Relaxed structures: Fe2Ni7

In Fe2Ni7, every Ni atom was replaced by Mn, Co, Pd or Pt. Each began in the structure of Fe2Ni7, and the atoms and the lattice relaxed within its symmetry.

Fe2Mn7 (P-62m), relaxed in PBEsol (VASP):
{"group": "P-62m", "cell": {"a": 6.627, "c": 2.425}, "sites": [["Fe", "2c", "1/3", "2/3", 0], ["Mn", "1b", 0, 0, 0.5], ["Mn", "3f", 0, 0.3074, 0], ["Mn", "3g", 0, 0.6375, 0.5]]}

Fe2Co7 (P-62m), spin-polarized, unstable to distortion according to a learned potential, relaxed in PBEsol (VASP):
{"group": "P-62m", "cell": {"a": 6.725, "c": 2.423}, "sites": [["Co", "1b", 0, 0, 0.5], ["Co", "3f", 0, 0.3066, 0], ["Co", "3g", 0, 0.6455, 0.5], ["Fe", "2c", "1/3", "2/3", 0]]}

Fe2Pd7 (P-62m), spin-polarized, relaxed in PBEsol (VASP):
{"group": "P-62m", "cell": {"a": 7.377, "c": 2.694}, "sites": [["Fe", "2c", "1/3", "2/3", 0], ["Pd", "1b", 0, 0, 0.5], ["Pd", "3f", 0, 0.3132, 0], ["Pd", "3g", 0, 0.6351, 0.5]]}

Fe2Pt7 (P-62m), spin-polarized, relaxed in PBEsol (VASP):
{"group": "P-62m", "cell": {"a": 7.459, "c": 2.71}, "sites": [["Fe", "2c", "1/3", "2/3", 0], ["Pt", "1b", 0, 0, 0.5], ["Pt", "3f", 0, 0.3139, 0], ["Pt", "3g", 0, 0.632, 0.5]]}

Fe2Pd7 (P-62m), held on the lattice of Fe2Ni7, spin-polarized, relaxed in r2SCAN (VASP):
{"group": "P-62m", "cell": {"a": 6.794, "c": 2.447}, "sites": [["Fe", "2c", "1/3", "2/3", 0], ["Pd", "1b", 0, 0, 0.5], ["Pd", "3f", 0, 0.3149, 0], ["Pd", "3g", 0, 0.6378, 0.5]]}

Fe2Pd7 (P-62m), held on the lattice of Fe2Ni7, spin-polarized, relaxed in PBEsol (VASP):
{"group": "P-62m", "cell": {"a": 6.748, "c": 2.428}, "sites": [["Fe", "2c", "1/3", "2/3", 0], ["Pd", "1b", 0, 0, 0.5], ["Pd", "3f", 0, 0.3146, 0], ["Pd", "3g", 0, 0.6373, 0.5]]}
